HfSnS4 (Pmmn)

This crystal was built from HfZrO4 (Pmmn; itself made from HfO2 by substitution) by replacing O by S, then replacing Zr by Sn.

The geometry is from PBEsol (VASP, 450 eV cutoff) under symmetry constraints. Single-point runs followed with the hybrid HSE06@PBE (GPAW) and revTPSS (VASP).

Computing times, on virtual CPUs of a shared server
Method | k-points | One run
PBEsol (VASP) | 6×6×2 | not given
revTPSS (VASP) | 6×6×2 | not given
HSE06@PBE (GPAW) | 3×3×1 | 82 s on 2 CPUs
One run is the wall time to compute the 12-atom cell from scratch, at fixed geometry with those k-points, plus any analysis of its bands, orbitals and charges, which differs between methods.

The cell's proportions changed by 50% as it relaxed. The HSE06@PBE k-mesh misses a band edge, which was reached by a step of 0.33 eV along the PBEsol bands. The formation energy's elemental references include the S8 molecule.

Band gap (eV): PBEsol gives 0.81, HSE06@PBE gives 1.73, revTPSS gives 1.02
Formation energy (eV/atom): PBEsol gives −0.889
Volume per atom (Å³): PBEsol gives 23.61
Harmonic-mean hole mass (m_e): PBEsol gives 0.78

In PBEsol the gap is direct; the valence edge is mainly S p; the conduction edge is mainly S p and Sn s. Local-orbital PBE in the program CP2K disagrees on the harmonic-mean hole mass, giving 0.53 m_e. The machine-learned potential MACE-MPA-0 has no result, as it relaxes the parent to another structure.

Orthorhombic, Pmmn (No. 59, origin choice 1), with a = 3.636 Å, b = 4.941 Å, c = 15.773 Å
S 2b (0, 1/2, 0.2088), 2b (1/2, 0, 0.2878), 2b (1/2, 0, 0.0572), 2b (0, 1/2, 0.4314)
Sn 2a (0, 0, 0.1582)
Hf 2a (0, 0, 0.6678)

Hf has 6 S at 2.40 to 2.66 Å; Sn has 6 S at 2.42 to 2.74 Å.